Monoclinic BaN3Br from first principles

This crystal was modelled from BaN3Cl (P21/m) by replacing Cl by Br.

How was it computed?
We optimised the atoms and lattice with plane-wave HSE06 in VASP, keeping the symmetry. We then ran the hybrid RS-DDH (VASP) on the result. For comparison we relaxed it with r2SCAN (VASP) and the machine-learned potential MACE-MPA-0.

Computing times, on virtual CPUs of a shared Intel Xeon server
Method | k-points | One run
HSE06 (VASP) | 3×3×2 | 9.6 min on 2 CPUs
r2SCAN (VASP) | 5×5×3 | 4.4 min on 1 CPU
RS-DDH (VASP) | 3×3×2 | 3.5 min on 4 CPUs
HSE06+BSE (VASP) | 4×5×3 | 15 min on 16 CPUs
MACE-MPA-0 | n/a | under 1 s on 1 CPU
One run is the wall time to compute the 10-atom cell from scratch, at fixed geometry with those k-points, plus any analysis of its bands, orbitals and charges, which differs between methods. One run of RS-DDH (VASP) leaves out the run for its permittivity. Semilocal runs correct the energies, forces and stresses of HSE06 (VASP) for a coarse k-mesh, and a single run's time leaves them out. The time of a method with +BSE in its name includes its semilocal bands and screening, but not the run whose gap it borrows.

The formation energy's elemental references include the Br2 molecule. Optical values are for the mean permittivity over polarisations, from direct transitions, broadened by 0.1 eV or more, and lack excitons, local fields and phonons. They have a k-mesh of their own (8×8×6), which can leave them a few per cent off. For RS-DDH they come from the transitions of r2SCAN, all moved by the difference between the direct gaps, which can jump by a few tenths of an eV where that gap changes its k-point or its bands. For HSE06 they come from its own bands, often on a coarser mesh. The onset of absorption is not the band gap. In tests on known crystals, it was typically 23% too low in PBEsol and 8% too low in r2SCAN, but 9% too high with the hybrid HSE06. In tests on transparent crystals, the index at 589 nm was typically 11% too high in PBEsol and 6% too high in r2SCAN, and 3 or 4% off with the hybrid HSE06. RS-DDH is a range-separated dielectric-dependent hybrid on PBE, with a quarter of exact exchange within the Thomas-Fermi range and a share 1/ε∞ beyond it. By the cell's electronic permittivity in PBEsol, 1/ε∞ is 29.2%. The HSE06 k-mesh is coarse, which can put its gap about 0.1 eV off.

Where are the atoms?
data_BaN3Br
_symmetry_space_group_name_H-M 'P21/m'
_symmetry_Int_Tables_number 11
_cell_length_a 5.715
_cell_length_b 4.58
_cell_length_c 8.163
_cell_angle_alpha 90
_cell_angle_beta 100.85
_cell_angle_gamma 90
loop_
_atom_site_label
_atom_site_fract_x
_atom_site_fract_y
_atom_site_fract_z
N1 0.8564 0.25 0.1162
N2 0.6548 0.25 0.1308
N3 0.4553 0.25 0.1436
Br1 0.2625 0.25 0.552
Ba1 0.1824 0.75 0.2519

What does the calculation predict?
Property | HSE06 | r2SCAN | MACE-MPA-0 | RS-DDH
Band gap (eV) | 5.27 | 4.41 | n/a | 6.27
Formation energy (eV/atom) | −0.870 | −1.018 | −0.924 | n/a
Volume per atom (Å³) | 20.99 | 20.70 | 21.55 | n/a
Onset of strong absorption (10 per μm), in eV | 5.81 | 4.87 | n/a | 6.68
Reflectance at 589 nm (%) | 9.6 | 11.3 | n/a | 8.8
Refractive index at 589 nm | 1.89 | 2.01 | n/a | 1.85

In HSE06 the gap is nearly direct; the valence edge is mainly Br p; the conduction edge is mainly N p and Ba d. Excitons were added by the Bethe-Salpeter equation (HSE06+BSE, in VASP), on PBEsol bands moved rigidly to the gap of HSE06. In tests, such excitons' binding energies lay up to 35% above those of published calculations. The ions are held still. In a polar crystal their screening weakens the real binding, at times severalfold if it is well under 1 eV. The equation's k-mesh and limited bands can put its refractive index 5% off, or 10% near the absorption edge. HSE06's gap is often 1 to 3 eV too narrow in a wide-gap crystal, and about 1 eV in a thin film, which puts the excitons too low by as much, and an index up to 15% too high. In HSE06+BSE, the lowest direct exciton's binding energy is 2.15 eV and the mean refractive index at 589 nm is 1.98. The binding energy counts from the smallest direct gap, and that exciton is dark or weak.

What is known of its stability?
At 0 K, MACE-MPA-0 finds no imaginary vibration in a supercell of 40 atoms.